Relaxed structures: In4TeSeS2

In strained In4TeSeS2, one Te atom in 4 was replaced by Sb or Bi. All runs used one cell of 32 atoms, in which the atoms and the lattice normal to the strained plane relaxed.

Sb substituting for Te in In4TeSeS2 (P3m1), under -1.5% of biaxial strain in the (0001) plane (on the ordered crystal's own axes), 1 in 4, spin-polarized, relaxed in PBE+D3(BJ):
{"group": "P3m1", "cell": {"a": 7.953, "c": 16.807}, "sites": [["In", "1a", 0, 0, 0.0795], ["In", "1a", 0, 0, 0.9134], ["In", "1b", "1/3", "2/3", 0.4299], ["In", "1b", "1/3", "2/3", 0.5957], ["In", "3d", 0.3129, 0.1565, 0.4304], ["In", "3d", 0.3326, 0.1663, 0.596], ["In", "3d", 0.5003, 0.0005, 0.0799], ["In", "3d", 0.5003, 0.0006, 0.9137], ["S", "1a", 0, 0, 0.6647], ["S", "1c", "2/3", "1/3", 0.1483], ["S", "3d", 0.0005, 0.5002, 0.6633], ["S", "3d", 0.1668, 0.3335, 0.1476], ["Sb", "1a", 0, 0, 0.3213], ["Se", "1c", "2/3", "1/3", 0.8354], ["Se", "3d", 0.1669, 0.3337, 0.8359], ["Te", "3d", 0.502, 0.004, 0.3372]]}

Bi substituting for Te in In4TeSeS2 (P3m1), under -1.5% of biaxial strain in the (0001) plane (on the ordered crystal's own axes), 1 in 4, spin-polarized, relaxed in PBE+D3(BJ):
{"group": "P3m1", "cell": {"a": 7.953, "c": 16.858}, "sites": [["Bi", "1a", 0, 0, 0.3139], ["In", "1a", 0, 0, 0.0768], ["In", "1a", 0, 0, 0.9114], ["In", "1b", "1/3", "2/3", 0.4305], ["In", "1b", "1/3", "2/3", 0.596], ["In", "3d", 0.3108, 0.1554, 0.4319], ["In", "3d", 0.3322, 0.1661, 0.5972], ["In", "3d", 0.5005, 0.001, 0.9137], ["In", "3d", 0.5007, 0.0013, 0.0797], ["S", "1a", 0, 0, 0.6658], ["S", "1c", "2/3", "1/3", 0.1484], ["S", "3d", 0.0007, 0.5003, 0.6637], ["S", "3d", 0.166, 0.3321, 0.1466], ["Se", "1c", "2/3", "1/3", 0.8353], ["Se", "3d", 0.1675, 0.3351, 0.8357], ["Te", "3d", 0.5025, 0.0049, 0.3387]]}
